Relaxed structures: SrCd2O3

In SrCd2O3, every Sr atom was replaced by Ca or Ba. Each began in the structure of SrCd2O3, and the atoms and the lattice relaxed within its symmetry.

SrCd2O3 (P-3m1), relaxed in r2SCAN (VASP):
{"group": "P-3m1", "cell": {"a": 3.473, "c": 8.242}, "sites": [["Cd", "2d", "1/3", "2/3", 0.3414], ["O", "1b", 0, 0, 0.5], ["O", "2d", "1/3", "2/3", 0.8195], ["Sr", "1a", 0, 0, 0]]}

SrCd2O3 (P-3m1), relaxed in PBEsol (Quantum ESPRESSO):
{"group": "P-3m1", "cell": {"a": 3.46, "c": 8.15}, "sites": [["Cd", "2d", "1/3", "2/3", 0.3406], ["O", "1b", 0, 0, 0.5], ["O", "2d", "1/3", "2/3", 0.8208], ["Sr", "1a", 0, 0, 0]]}

SrCd2O3 (P-3m1), relaxed in optPBE-vdW (VASP):
{"group": "P-3m1", "cell": {"a": 3.52, "c": 8.325}, "sites": [["Cd", "2d", "1/3", "2/3", 0.3404], ["O", "1b", 0, 0, 0.5], ["O", "2d", "1/3", "2/3", 0.8219], ["Sr", "1a", 0, 0, 0]]}

SrCd2O3 (P-3m1), relaxed in LDA (GPAW):
{"group": "P-3m1", "cell": {"a": 3.416, "c": 8.022}, "sites": [["Cd", "2d", "1/3", "2/3", 0.3415], ["O", "1b", 0, 0, 0.5], ["O", "2d", "1/3", "2/3", 0.8183], ["Sr", "1a", 0, 0, 0]]}

SrCd2O3 (P-3m1), relaxed in LAK (VASP):
{"group": "P-3m1", "cell": {"a": 3.512, "c": 8.366}, "sites": [["Cd", "2d", "1/3", "2/3", 0.3409], ["O", "1b", 0, 0, 0.5], ["O", "2d", "1/3", "2/3", 0.8208], ["Sr", "1a", 0, 0, 0]]}

CaCd2O3 (P-3m1), relaxed in r2SCAN (VASP):
{"group": "P-3m1", "cell": {"a": 3.378, "c": 8.115}, "sites": [["Ca", "1a", 0, 0, 0], ["Cd", "2d", "1/3", "2/3", 0.3339], ["O", "1b", 0, 0, 0.5], ["O", "2d", "1/3", "2/3", 0.8348]]}

CaCd2O3 (P-3m1), relaxed in PBEsol (Quantum ESPRESSO):
{"group": "P-3m1", "cell": {"a": 3.363, "c": 8.042}, "sites": [["Ca", "1a", 0, 0, 0], ["Cd", "2d", "1/3", "2/3", 0.3331], ["O", "1b", 0, 0, 0.5], ["O", "2d", "1/3", "2/3", 0.8363]]}

CaCd2O3 (P-3m1), relaxed in optPBE-vdW (VASP):
{"group": "P-3m1", "cell": {"a": 3.418, "c": 8.204}, "sites": [["Ca", "1a", 0, 0, 0], ["Cd", "2d", "1/3", "2/3", 0.3329], ["O", "1b", 0, 0, 0.5], ["O", "2d", "1/3", "2/3", 0.8372]]}

CaCd2O3 (P-3m1), relaxed in LDA (GPAW):
{"group": "P-3m1", "cell": {"a": 3.319, "c": 7.911}, "sites": [["Ca", "1a", 0, 0, 0], ["Cd", "2d", "1/3", "2/3", 0.3336], ["O", "1b", 0, 0, 0.5], ["O", "2d", "1/3", "2/3", 0.8346]]}

CaCd2O3 (P-3m1), relaxed in LAK (VASP):
{"group": "P-3m1", "cell": {"a": 3.41, "c": 8.238}, "sites": [["Ca", "1a", 0, 0, 0], ["Cd", "2d", "1/3", "2/3", 0.3333], ["O", "1b", 0, 0, 0.5], ["O", "2d", "1/3", "2/3", 0.8361]]}

BaCd2O3 (P-3m1), relaxed in PBEsol (Quantum ESPRESSO) (doubtful: two programs disagree under PBEsol):
{"group": "P-3m1", "cell": {"a": 3.55, "c": 8.35}, "sites": [["Ba", "1a", 0, 0, 0], ["Cd", "2d", "1/3", "2/3", 0.3494], ["O", "1b", 0, 0, 0.5], ["O", "2d", "1/3", "2/3", 0.8024]]}

BaCd2O3 (P-3m1), relaxed in optPBE-vdW (VASP):
{"group": "P-3m1", "cell": {"a": 3.606, "c": 8.513}, "sites": [["Ba", "1a", 0, 0, 0], ["Cd", "2d", "1/3", "2/3", 0.3481], ["O", "1b", 0, 0, 0.5], ["O", "2d", "1/3", "2/3", 0.8058]]}

BaCd2O3 (P-3m1), relaxed in LDA (GPAW):
{"group": "P-3m1", "cell": {"a": 3.505, "c": 8.216}, "sites": [["Ba", "1a", 0, 0, 0], ["Cd", "2d", "1/3", "2/3", 0.3504], ["O", "1b", 0, 0, 0.5], ["O", "2d", "1/3", "2/3", 0.7996]]}

BaCd2O3 (P-3m1), relaxed in LAK (VASP):
{"group": "P-3m1", "cell": {"a": 3.595, "c": 8.604}, "sites": [["Ba", "1a", 0, 0, 0], ["Cd", "2d", "1/3", "2/3", 0.3489], ["O", "1b", 0, 0, 0.5], ["O", "2d", "1/3", "2/3", 0.8041]]}

BaCd2O3 (P-3m1), held on the lattice of SrCd2O3, relaxed in r2SCAN (VASP):
{"group": "P-3m1", "cell": {"a": 3.473, "c": 8.242}, "sites": [["Ba", "1a", 0, 0, 0], ["Cd", "2d", "1/3", "2/3", 0.3494], ["O", "1b", 0, 0, 0.5], ["O", "2d", "1/3", "2/3", 0.8012]]}

BaCd2O3 (P-3m1), held on the lattice of SrCd2O3, relaxed in PBEsol (Quantum ESPRESSO):
{"group": "P-3m1", "cell": {"a": 3.46, "c": 8.15}, "sites": [["Ba", "1a", 0, 0, 0], ["Cd", "2d", "1/3", "2/3", 0.3495], ["O", "1b", 0, 0, 0.5], ["O", "2d", "1/3", "2/3", 0.8003]]}

BaCd2O3 (P-3m1), held on the lattice of SrCd2O3, relaxed in optPBE-vdW (VASP):
{"group": "P-3m1", "cell": {"a": 3.52, "c": 8.326}, "sites": [["Ba", "1a", 0, 0, 0], ["Cd", "2d", "1/3", "2/3", 0.3483], ["O", "1b", 0, 0, 0.5], ["O", "2d", "1/3", "2/3", 0.804]]}

BaCd2O3 (P-3m1), held on the lattice of SrCd2O3, relaxed in LDA (GPAW):
{"group": "P-3m1", "cell": {"a": 3.416, "c": 8.022}, "sites": [["Ba", "1a", 0, 0, 0], ["Cd", "2d", "1/3", "2/3", 0.3504], ["O", "1b", 0, 0, 0.5], ["O", "2d", "1/3", "2/3", 0.7977]]}

BaCd2O3 (P-3m1), held on the lattice of SrCd2O3, relaxed in LAK (VASP):
{"group": "P-3m1", "cell": {"a": 3.512, "c": 8.366}, "sites": [["Ba", "1a", 0, 0, 0], ["Cd", "2d", "1/3", "2/3", 0.349], ["O", "1b", 0, 0, 0.5], ["O", "2d", "1/3", "2/3", 0.8024]]}
